PbAs2O2F8 (P-1)

PbAs2O2F8 was built from PbV2O2F8 (P-1) by replacing V by As.

How was it computed?
VASP relaxed the cell in rev-vdW-DF2, with PBE PAW potentials (O, F, As, Pb_d), a 520 eV cutoff, Gaussian smearing of 0.02 eV. That geometry also served for the hybrid HSE06 (VASP) and mTASK (VASP).

Computing times, on virtual CPUs of a shared Intel Xeon server
Method | k-points | One run
rev-vdW-DF2 (VASP) | 6×5×4 | 2.2 min on 12 CPUs
mTASK (VASP) | 6×5×4 | 22 min on 6 CPUs
DSH (VASP) | 3×3×2 | 4.9 min on 16 CPUs
HSE06 (VASP) | 4×3×3 | 12 min on 16 CPUs
HSE06+BSE (VASP) | 5×4×4 | 16 min on 16 CPUs
One run is the wall time to compute the 13-atom cell from scratch, at fixed geometry with those k-points, plus any analysis of its bands, orbitals and charges, which differs between methods. One run of DSH (VASP) leaves out the run for its permittivity. Semilocal runs correct the energies, forces and stresses of HSE06 (VASP) for a coarse k-mesh, and a single run's time leaves them out. The time of a method with +BSE in its name includes its semilocal bands and screening, but not the run whose gap it borrows.

An atom moved by 1.9 Å as the cell relaxed, so its bonds may not be those that it was built with. The cell's proportions changed by 61% as it relaxed. Spin-orbit coupling is left out of the properties listed below, though the crystal holds Pb. mTASK is a more strongly nonlocal form of the meta-GGA TASK, made for the gaps of low-dimensional materials. The HSE06 k-mesh is coarse, which can put its gap about 0.05 eV off.

Where are the atoms?
data_PbAs2O2F8
_symmetry_space_group_name_H-M 'P-1'
_symmetry_Int_Tables_number 2
_cell_length_a 5.71
_cell_length_b 5.838
_cell_length_c 6.215
_cell_angle_alpha 81.69
_cell_angle_beta 83.07
_cell_angle_gamma 72.7
loop_
_atom_site_label
_atom_site_fract_x
_atom_site_fract_y
_atom_site_fract_z
O1 0.2335 0.6353 0.1935
F1 0.3133 0.2337 0.0239
F2 0.6084 0.1623 0.2964
F3 0.3003 0.3635 0.5696
F4 0.0837 0.1796 0.364
As1 0.301 0.3458 0.2884
Pb1 0 0 0

What does the calculation predict?
Band gap (eV): rev-vdW-DF2 gives 3.13, HSE06 gives 4.95, mTASK gives 4.98
Formation energy (eV/atom): rev-vdW-DF2 gives −1.916
Volume per atom (Å³): rev-vdW-DF2 gives 15.00

In rev-vdW-DF2 the gap is nearly direct; the valence edge is mainly O p; the conduction edge is mainly F p and As s. The hybrid DSH in the program VASP disagrees on the band gap, giving 7.40 eV. Local-orbital LDA in the program SIESTA has no result, as it relaxes the parent to another structure. r2SCAN+rVV10 in the program VASP has no result, as it relaxes the crystal to another structure. Excitons were added by the Bethe-Salpeter equation (HSE06+BSE, in VASP), on PBEsol bands moved rigidly to the gap of HSE06. In tests, such excitons' binding energies lay up to 35% above those of published calculations. The ions are held still. In a polar crystal their screening weakens the real binding, at times severalfold if it is well under 1 eV. HSE06's gap is often 1 to 3 eV too narrow in a wide-gap crystal, and about 1 eV in a thin film, which puts the excitons too low by as much, and an index up to 15% too high. In HSE06+BSE, the lowest direct exciton's binding energy is 2.46 eV and the lowest bright exciton's energy is 2.53 eV. The binding energy counts from the smallest direct gap, and that exciton is bright.